Crystal record: MgAl2Se4 (Fd-3m)

This crystal was modelled from ZnAl2Se4 (Fd-3m) by replacing Zn by Mg.

Quantum ESPRESSO relaxed the cell in PBEsol, with GBRV 1.5 ultrasoft PBEsol pseudopotentials, cutoffs of 45 Ry for the orbitals and 360 Ry for the density, and Gaussian smearing of 0.02 eV. That geometry also served for the hybrid HSE06 (VASP) and r2SCAN (VASP). A copy was also relaxed with the machine-learned potential SevenNet-l3i5.

Computing times, on virtual CPUs of a shared server
Method | k-points | One run
PBEsol (Quantum ESPRESSO) | 4×4×4 | 2 min on 2 CPUs
r2SCAN (VASP) | 4×4×4 | not given
HSE06 (VASP) | 2×2×2 | not given
SevenNet-l3i5 | n/a | under 1 s on 1 CPU
One run is the wall time to compute the 14-atom cell from scratch, at fixed geometry with those k-points, plus any analysis of its bands, orbitals and charges, which differs between methods.

The HSE06 k-mesh misses a band edge, which was reached by a step of 0.21 eV along the PBEsol bands. In PBEsol, the valence edge lies off the points of symmetry and was only roughly located, which at times puts the hole mass 10% or more off.

The crystal is cubic, Fd-3m (No. 227, origin choice 1), with a = 10.732 Å. Its sites are Al 16d (0.1250, 0.1250, 0.6250); Mg 8a (0, 0, 0); Se 32e (0.1134, 0.1134, 0.3866). Mg has 4 Se at 2.54 Å; Al has 6 Se at 2.56 Å.

Property | Method and value
Band gap (eV) | PBEsol gives 1.68, HSE06 gives 2.62, r2SCAN gives 2.21
Formation energy (eV/atom) | PBEsol gives −0.950, SevenNet-l3i5 gives −0.953
Volume per atom (Å³) | PBEsol gives 22.07, SevenNet-l3i5 gives 22.72
Mean static permittivity | PBEsol gives 11.8
Bulk modulus (GPa) | PBEsol gives 69, SevenNet-l3i5 gives 65
Harmonic-mean electron mass (m_e) | PBEsol gives 0.358
Harmonic-mean hole mass (m_e) | PBEsol gives 0.62
Mean electronic permittivity | PBEsol gives 7.00
Shear modulus (GPa) | PBEsol gives 27, SevenNet-l3i5 gives 25
Debye temperature from elasticity (K) | PBEsol gives 302, SevenNet-l3i5 gives 289

In PBEsol the gap is indirect; the valence edge is mainly Se p; the conduction edge is mainly Al s and Se p.

At 0 K, PBEsol finds no imaginary vibration at the zone centre.